Hg3PbS4 (Pm-3m)

This crystal was built from PbS (R3m) by replacing 75% of the Pb by Hg in an ordered pattern.

We optimised the atoms and lattice with plane-wave PBEsol in VASP, keeping the symmetry. We then ran SCAN (VASP) on the result. For comparison we relaxed it with the machine-learned potential PET-OMat-S.

Computing times, on virtual CPUs of a shared server
Method | k-points | One run
PBEsol (VASP) | 7×7×7 | 94 s on 1 CPU
SCAN (VASP) | 7×7×7 | 1.9 min on 2 CPUs
PET-OMat-S | n/a | under 1 s on 1 CPU
One run is the wall time to compute the 8-atom cell from scratch, at fixed geometry with those k-points, plus any analysis of its bands, orbitals and charges, which differs between methods.

A machine-learned potential finds that this structure, once disturbed, distorts and gains at least 108 meV per atom. The density of states is a broadened average over interpolated bands, and can be 20% or more from the value at the Fermi level itself. The formation energy's elemental references include the S8 molecule.

The crystal is cubic (Pm-3m). Its primitive cell in extended XYZ format, in Å:
8
Lattice="3.939 2.2742 -3.2161 0 4.5483 3.2161 3.939 -2.2742 3.2161" pbc="T T T"
S 3.939 2.274 1.822
S 1.969 1.137 -1.394
S 3.939 4.548 -1.394
S 5.908 1.137 -1.394
Hg 3.939 2.274 -3.002
Hg 3.939 0 0.214
Hg 1.969 3.411 0.214
Pb 5.908 3.411 0.214

Property | PBEsol | PET-OMat-S | SCAN
Formation energy (eV/atom) | −0.163 | −0.084 | n/a
Volume per atom (Å³) | 21.61 | 22.90 | n/a
Bulk modulus (GPa) | 74 | 62 | n/a
Density of states within 0.4 eV of E_F (states/eV per atom) | 0.26 | n/a | 0.22
Shear modulus (GPa) | 26 | 22 | n/a

It has no band gap in PBEsol.

At 0 K, PBEsol finds no imaginary vibration at the zone centre, though PET-OMat-S finds it unstable, with imaginary vibration in a supercell of 64 atoms (down to 122i cm⁻¹).